Relaxed structures: HfZr2CN2

In HfZr2CN2, every Hf atom was replaced by Nb or Ta. Each began in the structure of HfZr2CN2, and the atoms and the lattice relaxed within its symmetry.

HfZr2CN2 (I4mm), relaxed in r2SCAN:
{"group": "I4mm", "cell": {"a": 3.252, "c": 13.885}, "sites": [["C", "2a", 0, 0, 0.3355], ["Hf", "2a", 0, 0, 0.4971], ["N", "2a", 0, 0, 0.0024], ["N", "2a", 0, 0, 0.6622], ["Zr", "2a", 0, 0, 0.1699], ["Zr", "2a", 0, 0, 0.8329]]}

HfZr2CN2 (I4mm), relaxed in r2SCAN+SOC:
{"group": "I4mm", "cell": {"a": 3.252, "c": 13.883}, "sites": [["C", "2a", 0, 0, 0.3356], ["Hf", "2a", 0, 0, 0.4971], ["N", "2a", 0, 0, 0.0025], ["N", "2a", 0, 0, 0.6621], ["Zr", "2a", 0, 0, 0.1699], ["Zr", "2a", 0, 0, 0.8329]]}

NbZr2CN2 (I4mm), relaxed in r2SCAN:
{"group": "I4mm", "cell": {"a": 3.228, "c": 13.72}, "sites": [["C", "2a", 0, 0, 0.3345], ["N", "2a", 0, 0, 0.0019], ["N", "2a", 0, 0, 0.6634], ["Nb", "2a", 0, 0, 0.4943], ["Zr", "2a", 0, 0, 0.1683], ["Zr", "2a", 0, 0, 0.8376]]}

NbZr2CN2 (I4mm), relaxed in r2SCAN+SOC:
{"group": "I4mm", "cell": {"a": 3.228, "c": 13.721}, "sites": [["C", "2a", 0, 0, 0.3345], ["N", "2a", 0, 0, 0.0019], ["N", "2a", 0, 0, 0.6634], ["Nb", "2a", 0, 0, 0.4942], ["Zr", "2a", 0, 0, 0.1683], ["Zr", "2a", 0, 0, 0.8376]]}

TaZr2CN2 (I4mm), relaxed in PBEsol:
{"group": "I4mm", "cell": {"a": 3.2, "c": 13.583}, "sites": [["C", "2a", 0, 0, 0.337], ["N", "2a", 0, 0, 0.0017], ["N", "2a", 0, 0, 0.6612], ["Ta", "2a", 0, 0, 0.4952], ["Zr", "2a", 0, 0, 0.1695], ["Zr", "2a", 0, 0, 0.8355]]}

TaZr2CN2 (I4mm), relaxed in r2SCAN+SOC:
{"group": "I4mm", "cell": {"a": 3.222, "c": 13.687}, "sites": [["C", "2a", 0, 0, 0.337], ["N", "2a", 0, 0, 0.0024], ["N", "2a", 0, 0, 0.6602], ["Ta", "2a", 0, 0, 0.4938], ["Zr", "2a", 0, 0, 0.1704], ["Zr", "2a", 0, 0, 0.8361]]}

NbZr2CN2 (I4mm), held on the lattice of HfZr2CN2, relaxed in r2SCAN:
{"group": "I4mm", "cell": {"a": 3.252, "c": 13.885}, "sites": [["C", "2a", 0, 0, 0.3345], ["N", "2a", 0, 0, 0.0019], ["N", "2a", 0, 0, 0.6633], ["Nb", "2a", 0, 0, 0.4936], ["Zr", "2a", 0, 0, 0.1686], ["Zr", "2a", 0, 0, 0.8381]]}

NbZr2CN2 (I4mm), held on the lattice of HfZr2CN2, relaxed in PBEsol:
{"group": "I4mm", "cell": {"a": 3.23, "c": 13.778}, "sites": [["C", "2a", 0, 0, 0.335], ["N", "2a", 0, 0, 0.0013], ["N", "2a", 0, 0, 0.6636], ["Nb", "2a", 0, 0, 0.4948], ["Zr", "2a", 0, 0, 0.1679], ["Zr", "2a", 0, 0, 0.8374]]}

NbZr2CN2 (I4mm), held on the lattice of HfZr2CN2, relaxed in r2SCAN+SOC:
{"group": "I4mm", "cell": {"a": 3.252, "c": 13.883}, "sites": [["C", "2a", 0, 0, 0.3345], ["N", "2a", 0, 0, 0.0019], ["N", "2a", 0, 0, 0.6633], ["Nb", "2a", 0, 0, 0.4935], ["Zr", "2a", 0, 0, 0.1686], ["Zr", "2a", 0, 0, 0.8381]]}
